Relaxed structures: ScAlGe

Films of ScAlGe with (100) faces were cut to different thicknesses. Each has the bulk's composition, and bare surfaces. Indices refer to the conventional cell of the ordered crystal (P4/nmm). The in-plane lattice was held at the bulk's, and all atoms relaxed.

ScAlGe (P4/nmm), relaxed in r2SCAN+SOC:
{"group": "P4/nmm", "origin": 2, "cell": {"a": 3.876, "c": 7.16}, "sites": [["Al", "2a", 0.25, 0.75, 0], ["Ge", "2c", 0.25, 0.25, 0.2784], ["Sc", "2c", 0.25, 0.25, 0.6644]]}

The (100) surface of ScAlGe (P4/nmm), 3.9 Å film, relaxed in r2SCAN:
6
Lattice="3.8755 0 0 0 7.1616 0 0 0 14.926" pbc="T T F"
Al 0 7.15 6.331
Ge 1.938 5.417 6.527
Sc 1.938 2.461 6.601
Sc 0 4.701 8.324
Ge 0 1.745 8.399
Al 1.938 0.011 8.595

The (100) surface of ScAlGe (P4/nmm), 3.9 Å film, relaxed in PBEsol:
6
Lattice="3.8545 0 0 0 7.1278 0 0 0 14.926" pbc="T T F"
Al 0 0.009 6.329
Ge 1.927 5.398 6.524
Sc 1.927 2.466 6.633
Sc 0 4.662 8.293
Ge 0 1.73 8.402
Al 1.927 7.119 8.597

The (100) surface of ScAlGe (P4/nmm), 3.9 Å film, relaxed in r2SCAN+SOC:
6
Lattice="3.8755 0 0 0 7.1626 0 0 0 14.926" pbc="T T F"
Al 0 7.152 6.332
Ge 1.938 5.419 6.528
Sc 1.938 2.462 6.602
Sc 0 4.701 8.324
Ge 0 1.744 8.398
Al 1.938 0.011 8.594

The (100) surface of ScAlGe (P4/nmm), 7.7 Å film, relaxed in r2SCAN:
12
Lattice="3.8755 0 0 0 7.1616 0 0 0 18.778" pbc="T T F"
Al 0 0.171 6.239
Sc 1.938 2.509 6.514
Ge 1.938 5.66 6.454
Ge 0 2.116 8.314
Al 1.938 0.085 8.447
Sc 0 4.827 8.418
Al 0 7.077 10.331
Sc 1.938 2.334 10.36
Ge 1.938 5.046 10.464
Ge 0 1.501 12.324
Sc 0 4.652 12.264
Al 1.938 6.99 12.538

The (100) surface of ScAlGe (P4/nmm), 7.7 Å film, relaxed in PBEsol:
12
Lattice="3.8545 0 0 0 7.1278 0 0 0 18.778" pbc="T T F"
Al 0 0.184 6.254
Ge 1.927 5.603 6.459
Sc 1.927 2.537 6.561
Al 1.927 0.083 8.437
Ge 0 2.092 8.352
Sc 0 4.793 8.406
Al 0 7.045 10.341
Sc 1.927 2.335 10.372
Ge 1.927 5.036 10.426
Sc 0 4.591 12.217
Ge 0 1.525 12.319
Al 1.927 6.944 12.524

The (100) surface of ScAlGe (P4/nmm), 7.7 Å film, relaxed in r2SCAN+SOC:
12
Lattice="3.8755 0 0 0 7.1626 0 0 0 18.778" pbc="T T F"
Al 0 0.17 6.241
Sc 1.938 2.508 6.514
Ge 1.938 5.66 6.455
Ge 0 2.117 8.315
Al 1.938 0.085 8.446
Sc 0 4.828 8.418
Al 0 7.078 10.331
Sc 1.938 2.335 10.36
Ge 1.938 5.046 10.463
Ge 0 1.502 12.323
Sc 0 4.655 12.264
Al 1.938 6.992 12.537

The (100) surface of ScAlGe (P4/nmm), 11.6 Å film, relaxed in r2SCAN:
18
Lattice="3.8755 0 0 0 7.1616 0 0 0 22.6299" pbc="T T F"
Al 0 0.176 6.297
Ge 1.938 5.674 6.422
Sc 1.938 2.559 6.54
Ge 0 2.111 8.325
Sc 0 4.857 8.395
Al 1.938 0.075 8.475
Sc 1.938 2.401 10.333
Ge 1.938 5.118 10.359
Al 0 7.155 10.361
Al 1.938 0.007 12.269
Ge 0 2.044 12.271
Sc 0 4.76 12.297
Sc 1.938 2.304 14.235
Al 0 7.087 14.155
Ge 1.938 5.051 14.305
Sc 0 4.602 16.09
Ge 0 1.488 16.207
Al 1.938 6.986 16.333

The (100) surface of ScAlGe (P4/nmm), 11.6 Å film, relaxed in PBEsol:
18
Lattice="3.8545 0 0 0 7.1278 0 0 0 22.6299" pbc="T T F"
Al 0 0.178 6.311
Ge 1.927 5.604 6.444
Sc 1.927 2.585 6.593
Ge 0 2.093 8.366
Sc 0 4.818 8.408
Al 1.927 0.071 8.469
Sc 1.927 2.385 10.35
Ge 1.927 5.085 10.355
Al 0 7.125 10.362
Al 1.927 0.003 12.268
Ge 0 2.042 12.275
Sc 0 4.742 12.28
Sc 1.927 2.31 14.222
Al 0 7.057 14.161
Ge 1.927 5.035 14.264
Sc 0 4.543 16.037
Ge 0 1.524 16.186
Al 1.927 6.95 16.318

The (100) surface of ScAlGe (P4/nmm), 11.6 Å film, relaxed in r2SCAN+SOC:
18
Lattice="3.8755 0 0 0 7.1626 0 0 0 22.6299" pbc="T T F"
Al 0 0.175 6.297
Ge 1.938 5.674 6.423
Sc 1.938 2.559 6.54
Ge 0 2.111 8.325
Sc 0 4.857 8.395
Al 1.938 0.074 8.476
Sc 1.938 2.4 10.334
Ge 1.938 5.117 10.358
Al 0 7.154 10.363
Al 1.938 0.008 12.267
Ge 0 2.045 12.272
Sc 0 4.762 12.296
Sc 1.938 2.305 14.235
Al 0 7.089 14.154
Ge 1.938 5.052 14.305
Sc 0 4.603 16.09
Ge 0 1.488 16.207
Al 1.938 6.988 16.332

The (100) surface of ScAlGe (P4/nmm), 15.4 Å film, relaxed in r2SCAN:
24
Lattice="3.8755 0 0 0 7.1616 0 0 0 26.4819" pbc="T T F"
Al 0 0.092 6.264
Ge 1.938 5.581 6.39
Sc 1.938 2.474 6.539
Ge 0 2.022 8.331
Sc 0 4.775 8.383
Al 1.938 7.155 8.444
Sc 1.938 2.352 10.32
Ge 1.938 5.069 10.334
Al 0 7.097 10.337
Al 1.938 7.131 12.247
Ge 0 1.949 12.27
Sc 0 4.721 12.287
Al 0 0.03 14.235
Sc 1.938 2.441 14.195
Ge 1.938 5.213 14.211
Al 1.938 0.065 16.145
Ge 0 2.092 16.148
Sc 0 4.809 16.162
Al 0 0.006 18.038
Sc 1.938 2.387 18.099
Ge 1.938 5.139 18.15
Sc 0 4.687 19.943
Ge 0 1.58 20.092
Al 1.938 7.069 20.217

The (100) surface of ScAlGe (P4/nmm), 15.4 Å film, relaxed in PBEsol:
24
Lattice="3.8545 0 0 0 7.1278 0 0 0 26.4819" pbc="T T F"
Al 0 0.115 6.29
Ge 1.927 5.531 6.431
Sc 1.927 2.519 6.602
Ge 0 2.028 8.379
Sc 0 4.758 8.414
Al 1.927 0.012 8.454
Sc 1.927 2.358 10.348
Ge 1.927 5.06 10.35
Al 0 7.088 10.354
Ge 0 1.983 12.274
Sc 0 4.721 12.291
Al 1.927 7.111 12.264
Al 0 0.017 14.218
Sc 1.927 2.406 14.191
Ge 1.927 5.145 14.208
Al 1.927 0.04 16.127
Ge 0 2.068 16.131
Sc 0 4.77 16.134
Al 0 7.116 18.028
Sc 1.927 2.37 18.068
Ge 1.927 5.1 18.103
Sc 0 4.609 19.88
Ge 0 1.597 20.051
Al 1.927 7.013 20.192

The (100) surface of ScAlGe (P4/nmm), 15.4 Å film, relaxed in r2SCAN+SOC:
24
Lattice="3.8755 0 0 0 7.1626 0 0 0 26.4819" pbc="T T F"
Al 0 0.089 6.265
Ge 1.938 5.578 6.39
Sc 1.938 2.472 6.539
Ge 0 2.02 8.332
Sc 0 4.773 8.383
Al 1.938 7.153 8.445
Sc 1.938 2.35 10.321
Ge 1.938 5.067 10.333
Al 0 7.095 10.337
Al 1.938 7.131 12.246
Ge 0 1.948 12.272
Sc 0 4.721 12.286
Al 0 0.031 14.236
Sc 1.938 2.441 14.196
Ge 1.938 5.214 14.21
Al 1.938 0.067 16.145
Ge 0 2.095 16.149
Sc 0 4.812 16.161
Al 0 0.009 18.037
Sc 1.938 2.39 18.099
Ge 1.938 5.143 18.15
Sc 0 4.69 19.943
Ge 0 1.584 20.092
Al 1.938 7.074 20.217
